Computed properties of ScTaO4 (C2/m)

The starting structure is that of AlTaO4 (C2/m), with Al replaced by Sc.

How was it computed?
PBEsol: plane-wave DFT (Quantum ESPRESSO), gave the structure
MACE-MPA-0: machine-learned potential, relaxed for itself

Computing times, on virtual CPUs of a shared server
Method | k-points | One run
PBEsol (Quantum ESPRESSO) | 6×6×4 | 2.5 min on 8 CPUs
MACE-MPA-0 | n/a | under 1 s on 1 CPU
One run is the wall time to compute the 12-atom cell from scratch, at fixed geometry with those k-points, plus any analysis of its bands, orbitals and charges, which differs between methods.

Where are the atoms?
Monoclinic, C2/m (No. 12), with a = 12.856 Å, b = 3.899 Å, c = 6.804 Å, β = 107.2°
O 4i (0.6295, 0, 0.197), 4i (0.0531, 0, 0.870), 4i (0.1357, 0, 0.494), 4i (0.2504, 0, 0.146)
Sc 4i (0.1970, 0, 0.798)
Ta 4i (0.1027, 0, 0.213)

Sc has 6 O at 1.98 to 2.26 Å; Ta has 6 O at 1.83 to 2.23 Å.

What does the calculation predict?
Property | PBEsol | MACE-MPA-0
Band gap (eV) | 3.59 | n/a
Formation energy (eV/atom) | −3.259 | −3.364
Volume per atom (Å³) | 13.58 | 14.04
Bulk modulus (GPa) | n/a | 159
Harmonic-mean electron mass (m_e) | 0.932 | n/a

In PBEsol the gap is indirect; the valence edge is mainly O p; the conduction edge is mainly Ta d and Sc d.

What is known of its stability?
At 0 K, MACE-MPA-0 finds no imaginary vibration at the zone centre.